Relaxed structures: BaSrGe2

Films of BaSrGe2 with (010) faces were cut to different thicknesses. Each has the bulk's composition, and bare surfaces. Indices refer to the conventional cell of the ordered crystal (Pmc21). The in-plane lattice was held at the bulk's, and all atoms relaxed.

BaSrGe2 (Pmc21), relaxed in r2SCAN+D3(BJ)-ATM:
{"group": "Pmc2_1", "cell": {"a": 4.21, "b": 6.289, "c": 9.155}, "sites": [["Ba", "2a", 0, 0.1402, 0.5004], ["Ge", "2a", 0, 0.3744, 0.8504], ["Ge", "2b", 0.5, 0.1434, 0.79], ["Sr", "2b", 0.5, 0.3609, 0.1341]]}

The (010) surface of BaSrGe2 (Pmc21), 6.3 Å film, relaxed in r2SCAN:
8
Lattice="9.1964 0 0 0 4.2324 0 0 0 17.5169" pbc="T T F"
Ba 4.151 0 6.278
Ge 2.074 2.116 7.158
Sr 8.204 2.116 7.573
Ge 1.435 0 8.549
Ge 6.033 0 8.968
Sr 3.606 2.116 9.943
Ge 6.672 2.116 10.358
Ba 8.749 0 11.239

The (010) surface of BaSrGe2 (Pmc21), 6.3 Å film, relaxed in PBEsol:
8
Lattice="9.0569 0 0 0 4.1726 0 0 0 17.5169" pbc="T T F"
Ba 4.118 0 6.308
Ge 2.038 2.086 7.137
Sr 8.053 2.086 7.581
Ge 1.414 0 8.538
Ge 5.942 0 8.979
Sr 3.525 2.086 9.936
Ge 6.567 2.086 10.38
Ba 8.647 0 11.209

The (010) surface of BaSrGe2 (Pmc21), 6.3 Å film, relaxed in r2SCAN+D3(BJ)-ATM:
8
Lattice="9.1529 0 0 0 4.2101 0 0 0 17.5169" pbc="T T F"
Ba 4.141 0 6.273
Ge 2.067 2.105 7.161
Sr 8.158 2.105 7.565
Ge 1.424 0 8.547
Ge 6 0 8.97
Sr 3.582 2.105 9.952
Ge 6.643 2.105 10.356
Ba 8.717 0 11.244

The (010) surface of BaSrGe2 (Pmc21), 12.5 Å film, relaxed in r2SCAN:
16
Lattice="9.1964 0 0 0 4.2324 0 0 0 23.7828" pbc="T T F"
Ba 4.221 0 6.209
Ge 1.948 2.116 6.757
Sr 8.092 2.116 7.769
Ge 1.43 0 8.184
Ge 6.023 0 9.312
Sr 3.453 2.116 9.636
Ge 6.555 2.116 10.803
Ba 0.006 0 11.111
Ba 4.605 0 12.671
Ge 1.957 2.116 12.98
Sr 8.051 2.116 14.147
Ge 1.425 0 14.471
Ge 6.029 0 15.599
Sr 3.494 2.116 16.013
Ge 6.546 2.116 17.025
Ba 8.819 0 17.573

The (010) surface of BaSrGe2 (Pmc21), 12.5 Å film, relaxed in PBEsol:
16
Lattice="9.0569 0 0 0 4.1726 0 0 0 23.7828" pbc="T T F"
Ba 4.219 0 6.327
Ge 1.926 2.086 6.766
Sr 7.95 2.086 7.824
Ge 1.404 0 8.192
Ge 5.932 0 9.344
Sr 3.369 2.086 9.691
Ge 6.441 2.086 10.85
Ba 0.008 0 11.108
Ba 4.536 0 12.675
Ge 1.913 2.086 12.933
Sr 7.898 2.086 14.092
Ge 1.403 0 14.439
Ge 5.932 0 15.591
Sr 3.421 2.086 15.959
Ge 6.454 2.086 17.017
Ba 8.747 0 17.456

The (010) surface of BaSrGe2 (Pmc21), 12.5 Å film, relaxed in r2SCAN+D3(BJ)-ATM:
16
Lattice="9.1529 0 0 0 4.2101 0 0 0 23.7828" pbc="T T F"
Ba 4.222 0 6.237
Ge 1.943 2.105 6.775
Sr 8.05 2.105 7.779
Ge 1.424 0 8.201
Ge 5.989 0 9.324
Sr 3.426 2.105 9.663
Ge 6.523 2.105 10.811
Ba 0.004 0 11.114
Ba 4.58 0 12.669
Ge 1.946 2.105 12.972
Sr 8.002 2.105 14.12
Ge 1.412 0 14.459
Ge 6 0 15.582
Sr 3.473 2.105 16.004
Ge 6.52 2.105 17.007
Ba 8.798 0 17.546

The (010) surface of BaSrGe2 (Pmc21), 18.8 Å film, relaxed in r2SCAN:
24
Lattice="9.1964 0 0 0 4.2324 0 0 0 30.0487" pbc="T T F"
Ba 4.207 0 6.168
Ge 1.922 2.116 6.692
Sr 8.053 2.116 7.739
Ge 1.399 0 8.108
Ge 6 0 9.313
Sr 3.42 2.116 9.599
Ge 6.528 2.116 10.804
Ba 9.179 0 11.04
Ba 4.643 0 12.681
Ge 1.971 2.116 12.824
Sr 8.034 2.116 14.167
Ge 1.433 0 14.287
Ge 6.031 0 15.762
Sr 3.435 2.116 15.882
Ge 6.569 2.116 17.225
Ba 0.045 0 17.368
Ba 4.581 0 19.009
Ge 1.93 2.116 19.245
Sr 8.018 2.116 20.45
Ge 1.402 0 20.736
Ge 5.998 0 21.94
Sr 3.455 2.116 22.31
Ge 6.52 2.116 23.357
Ba 8.806 0 23.881

The (010) surface of BaSrGe2 (Pmc21), 18.8 Å film, relaxed in PBEsol:
24
Lattice="9.0569 0 0 0 4.1726 0 0 0 30.0487" pbc="T T F"
Ba 4.207 0 6.326
Ge 1.904 2.086 6.738
Sr 7.92 2.086 7.825
Ge 1.377 0 8.157
Ge 5.907 0 9.369
Sr 3.34 2.086 9.687
Ge 6.412 2.086 10.871
Ba 9.035 0 11.072
Ba 4.578 0 12.726
Ge 1.924 2.086 12.812
Sr 7.899 2.086 14.159
Ge 1.425 0 14.287
Ge 5.954 0 15.761
Sr 3.371 2.086 15.89
Ge 6.453 2.086 17.237
Ba 0.05 0 17.323
Ba 4.507 0 18.977
Ge 1.884 2.086 19.177
Sr 7.868 2.086 20.362
Ge 1.378 0 20.68
Ge 5.906 0 21.891
Sr 3.391 2.086 22.224
Ge 6.433 2.086 23.311
Ba 8.736 0 23.723

The (010) surface of BaSrGe2 (Pmc21), 18.8 Å film, relaxed in r2SCAN+D3(BJ)-ATM:
24
Lattice="9.1529 0 0 0 4.2101 0 0 0 30.0487" pbc="T T F"
Ba 4.211 0 6.215
Ge 1.919 2.105 6.727
Sr 8.013 2.105 7.77
Ge 1.395 0 8.143
Ge 5.968 0 9.345
Sr 3.396 2.105 9.642
Ge 6.496 2.105 10.834
Ba 9.135 0 11.06
Ba 4.619 0 12.7
Ge 1.959 2.105 12.834
Sr 7.987 2.105 14.159
Ge 1.423 0 14.293
Ge 6 0 15.756
Sr 3.411 2.105 15.89
Ge 6.536 2.105 17.215
Ba 0.042 0 17.349
Ba 4.558 0 18.989
Ge 1.92 2.105 19.215
Sr 7.973 2.105 20.407
Ge 1.391 0 20.704
Ge 5.972 0 21.906
Sr 3.437 2.105 22.279
Ge 6.495 2.105 23.321
Ba 8.788 0 23.834
